Crystal record: Fe3NiCr2O8 (C2/m)

The starting structure is that of Cr3Mn3O8 (Cm), with the Cr on one of its sites replaced by Ni, and Mn replaced by Fe.

VASP relaxed the atoms and the lattice in PBE+U, with PBE PAW potentials (O, Cr_pv, Fe_pv, Ni_pv), a 520 eV cutoff, Gaussian smearing of 0.05 eV, U = 3.7 eV on Cr d, U = 5.3 eV on Fe d, U = 6.2 eV on Ni d and 5×5×2 k-points along the computed cell's own vectors. r2SCAN was run once at that geometry, with no U, from the same starting spins. Its potential for Cr has the 3p shell in the core. The spins are collinear and spin–orbit coupling is left out, so no moment has an orbital part. An atom's moment is the part within a sphere round it, so the atoms' moments needn't add up to the cell's. In a test, such moments on V to Ni lay typically 0.2 to 0.4 μB from measured ordered moments. In a test, a search of spin orders like the one below ended with antiparallel spins for three in four known antiferromagnets, and with parallel ones for seven in eight ferromagnets.

Computing times, on virtual CPUs of a shared Intel Xeon server
Method | k-points | Work | Runs | Total CPU time
PBE+U (VASP) | 5×5×2 | 1 cell of 28 atoms, relaxed | 15 | 32 h
r2SCAN (VASP) | 5×5×2 | 1 cell of 28 atoms, fixed geometry | 1 | 2.5 h
A total includes any relaxation, mostly from another method's geometry, and further runs for band edges, spin states, other properties or references, whose cells and meshes can differ.

The PBE+U formation energy is against the pure elements, each relaxed by the same method but with no U on Cr, Fe or Ni. It includes the fitted corrections of Wang et al. (2021) that the Materials Project uses: −0.687 eV for each O, −1.999 eV for each Cr, −2.256 eV for each Fe and −2.541 eV for each Ni. In a test on known compounds, such values lay typically 0.05 eV per atom from measured enthalpies, and over 0.18 in one case of ten. It doesn't show whether the crystal is stable against other compounds.

The crystal is monoclinic, C2/m (No. 12), with a = 10.447 Å, b = 5.971 Å, c = 10.463 Å, β = 110.0°. These and the sites are of the conventional cell, and the computed one has 28 atoms.

Element | Site | Position | Spin moment in PBE+U (μB) | Spin moment in r2SCAN (μB)
O | 4i | 0.3717, 0, 0.1118 | −0.12 | −0.11
O | 4i | 0.1278, 0, 0.3968 | 0.02 | −0.02
O | 4i | 0.8561, 0, 0.1177 | 0.05 | 0.00
O | 4i | 0.3675, 0, 0.6319 | −0.01 | 0.00
O | 8j | 0.1309, 0.2722, 0.1156 | 0.05 | −0.01
O | 8j | 0.1247, 0.2346, 0.6257 | −0.02 | −0.03
Cr | 2b | 0, 1/2, 0 | 2.94 | 2.86
Cr | 2c | 0, 0, 1/2 | 2.87 | 2.76
Cr | 4e | 1/4, 1/4, 0 | 2.92 | 2.87
Fe | 4i | 0.2501, 0, 0.7497 | 4.27 | 3.90
Fe | 4i | 0.4414, 0, 0.3129 | −4.18 | −3.89
Fe | 4i | 0.0675, 0, 0.1964 | −3.69 | −3.75
Ni | 4f | 1/4, 1/4, 1/2 | 1.75 | 1.59

Property | Method and value
Net spin moment of the 28-atom cell | PBE+U gives 8.00 μB, r2SCAN gives 6.61 μB
Formation energy | PBE+U gives −1.876 eV/atom
Volume | PBE+U gives 10.95 Å³ per atom

In PBE+U the state given has antiparallel spins that don't cancel, and a gap at the computed k-points. Its spins started with sizes of 4 μB on Cr, 5 μB on Fe and 1 μB on Ni. The crystal was first relaxed from a start with parallel spins, and two other patterns of signs were then tried at that geometry. The lower lay 85 meV per atom of Cr, Fe or Ni below the first state, so it was relaxed in its turn and is the one given. The first had parallel spins, with a net moment of 44.00 μB for this cell. An order that wasn't tried may lie lower. The relaxation kept the symmetry of the atoms and their starting spins. Any distortions of under 0.02 Å were then averaged out. r2SCAN reached another spin state than PBE+U did.